Relaxed structures: MgMnRh2

In MgMnRh2, every Rh atom was replaced by Co or Ru. Each began in the structure of MgMnRh2, and the atoms and the lattice relaxed within its symmetry.

MgMnRh2 (R-3m), spin-polarized, relaxed in PBEsol:
{"group": "R-3m", "cell": {"a": 4.271, "c": 10.456}, "sites": [["Mg", "3a", 0, 0, 0], ["Mn", "3b", 0, 0, 0.5], ["Rh", "6c", 0, 0, 0.251]]}

MgMnRh2 (R-3m), spin-polarized, relaxed in r2SCAN:
{"group": "R-3m", "cell": {"a": 4.312, "c": 10.591}, "sites": [["Mg", "3a", 0, 0, 0], ["Mn", "3b", 0, 0, 0.5], ["Rh", "6c", 0, 0, 0.251]]}

MgMnCo2 (R-3m), spin-polarized, relaxed in r2SCAN (doubtful):
{"group": "R-3m", "cell": {"a": 4.159, "c": 10.223}, "sites": [["Co", "6c", 0, 0, 0.2513], ["Mg", "3a", 0, 0, 0], ["Mn", "3b", 0, 0, 0.5]]}

MgMnCo2 (R-3m), spin-polarized, relaxed in HSE06 (doubtful):
{"group": "R-3m", "cell": {"a": 4.454, "c": 21.639}, "sites": [["Co", "6c", 0, 0, 0.1273], ["Co", "6c", 0, 0, 0.3764], ["Mg", "6c", 0, 0, 0.2535], ["Mn", "3a", 0, 0, 0], ["Mn", "3b", 0, 0, 0.5]]}

MgMnCo2 (R-3m), spin-polarized, relaxed in HSEsol (doubtful):
{"group": "R-3m", "cell": {"a": 4.381, "c": 21.339}, "sites": [["Co", "6c", 0, 0, 0.1272], ["Co", "6c", 0, 0, 0.3767], ["Mg", "6c", 0, 0, 0.2537], ["Mn", "3a", 0, 0, 0], ["Mn", "3b", 0, 0, 0.5]]}

MgMnRu2 (R-3m), spin-polarized, relaxed in r2SCAN:
{"group": "R-3m", "cell": {"a": 4.279, "c": 10.446}, "sites": [["Mg", "3a", 0, 0, 0], ["Mn", "3b", 0, 0, 0.5], ["Ru", "6c", 0, 0, 0.2511]]}

MgMnCo2 (R-3m), held on the lattice of MgMnRh2, spin-polarized, relaxed in PBEsol (doubtful):
{"group": "R-3m", "cell": {"a": 4.27, "c": 10.456}, "sites": [["Co", "6c", 0, 0, 0.2531], ["Mg", "3a", 0, 0, 0], ["Mn", "3b", 0, 0, 0.5]]}

MgMnCo2 (R-3m), held on the lattice of MgMnRh2, spin-polarized, relaxed in r2SCAN (doubtful):
{"group": "R-3m", "cell": {"a": 4.311, "c": 21.188}, "sites": [["Co", "6c", 0, 0, 0.128], ["Co", "6c", 0, 0, 0.3791], ["Mg", "6c", 0, 0, 0.2553], ["Mn", "3a", 0, 0, 0], ["Mn", "3b", 0, 0, 0.5]]}

MgMnCo2 (R-3m), held on the lattice of MgMnRh2, spin-polarized, relaxed in HSE06 (doubtful):
{"group": "R-3m", "cell": {"a": 4.332, "c": 21.361}, "sites": [["Co", "6c", 0, 0, 0.1272], ["Co", "6c", 0, 0, 0.3765], ["Mg", "6c", 0, 0, 0.2537], ["Mn", "3a", 0, 0, 0], ["Mn", "3b", 0, 0, 0.5]]}

MgMnCo2 (R-3m), held on the lattice of MgMnRh2, spin-polarized, relaxed in HSEsol (doubtful):
{"group": "R-3m", "cell": {"a": 4.291, "c": 21.131}, "sites": [["Co", "6c", 0, 0, 0.1271], ["Co", "6c", 0, 0, 0.3768], ["Mg", "6c", 0, 0, 0.2538], ["Mn", "3a", 0, 0, 0], ["Mn", "3b", 0, 0, 0.5]]}
